Relaxed structures from a DFT study of Y on B's site in BAs (F-43m)

They can include metastable forms and reference structures, such as a clean host or a free molecule. Learned potentials proposed many of the starting structures, and made any amorphous part.

A periodic cell (As27B26Y, charge -2), relaxed in DD-RSH-CAM:
54
Lattice="-7.1767 0 7.1767 0 7.1767 7.1767 -7.1767 7.1767 0" pbc="T T T"
Y -6.437 6.448 0.154
B -2.452 0.071 2.441
B -0.07 2.462 2.443
As -3.616 3.616 3.571
As -6.029 6.029 3.551
As -8.419 8.423 3.592
B -4.722 0.093 4.793
B -2.436 2.436 4.827
B -0.094 4.733 4.804
B -9.549 4.788 4.765
B -4.824 4.824 4.761
B -7.212 7.214 4.776
B -4.789 9.553 4.766
As -6.008 3.617 5.961
As -8.392 6.01 5.965
As -3.617 6.007 5.962
As -10.794 8.422 6.015
As -6.009 8.393 5.964
As -8.422 10.796 6.015
B -4.787 2.484 7.205
B -7.2 4.814 7.176
B -2.483 4.785 7.205
B -9.578 7.216 7.184
B -4.812 7.201 7.177
B -7.217 9.577 7.184
As -8.4 3.599 8.349
As -10.769 6.009 8.323
As -3.595 8.402 8.348
As -6.012 10.771 8.319
As -6.002 6.003 8.373
As -8.381 8.384 8.373
As -10.803 10.802 8.375
As -13.13 8.625 8.492
As -8.612 13.126 8.486
B -9.595 4.805 9.559
B -4.815 4.817 9.595
B -11.979 7.233 9.569
B -7.189 7.188 9.6
B -9.585 9.585 9.565
B -4.803 9.599 9.552
B -7.233 11.977 9.569
As -10.757 8.356 10.749
As -8.352 10.754 10.748
As -8.391 5.981 10.769
As -5.978 8.392 10.765
As -13.23 10.76 10.763
As -10.749 13.229 10.755
B -9.566 7.2 11.965
B -7.198 9.562 11.965
As -12.582 12.59 12.528
As -10.656 10.659 13.122
As -8.254 8.249 13.156
B -9.475 9.479 14.32
B -11.808 11.814 14.327

A periodic cell (As27B26Y, charge -1, net moment 1 μB), relaxed in DD-RSH-CAM:
54
Lattice="-7.1767 0 7.1767 0 7.1767 7.1767 -7.1767 7.1767 0" pbc="T T T"
Y -6.468 6.489 0.309
B -2.459 0.067 2.44
B -0.064 2.463 2.439
As -3.612 3.614 3.564
As -6.026 6.026 3.553
As -8.406 8.41 3.577
B -4.733 0.086 4.764
B -2.426 2.427 4.798
B -0.082 4.741 4.773
B -9.557 4.792 4.77
B -4.819 4.819 4.753
B -7.208 7.21 4.772
B -4.793 9.56 4.771
As -6.006 3.617 5.953
As -8.386 6.002 5.962
As -3.618 6.005 5.953
As -10.785 8.421 5.994
As -6.001 8.387 5.961
As -8.419 10.788 5.996
B -4.77 2.492 7.176
B -7.193 4.809 7.172
B -2.492 4.767 7.176
B -9.575 7.21 7.167
B -4.808 7.194 7.172
B -7.21 9.575 7.168
As -8.393 3.597 8.344
As -10.757 6.006 8.33
As -3.595 8.395 8.342
As -6.006 10.759 8.327
As -5.997 5.998 8.366
As -8.384 8.385 8.367
As -10.799 10.797 8.369
As -13.068 8.676 8.51
As -8.673 13.067 8.509
B -9.586 4.799 9.556
B -4.814 4.815 9.589
B -11.955 7.238 9.576
B -7.188 7.188 9.58
B -9.584 9.584 9.564
B -4.797 9.59 9.552
B -7.239 11.958 9.574
As -8.393 5.989 10.758
As -10.744 8.365 10.768
As -5.988 8.394 10.755
As -8.362 10.745 10.765
As -13.222 10.764 10.763
As -10.758 13.221 10.759
B -9.555 7.197 11.976
B -7.197 9.553 11.975
As -12.659 12.667 12.579
As -10.671 10.674 13.127
As -8.249 8.244 13.184
B -9.485 9.488 14.319
B -11.834 11.838 14.315
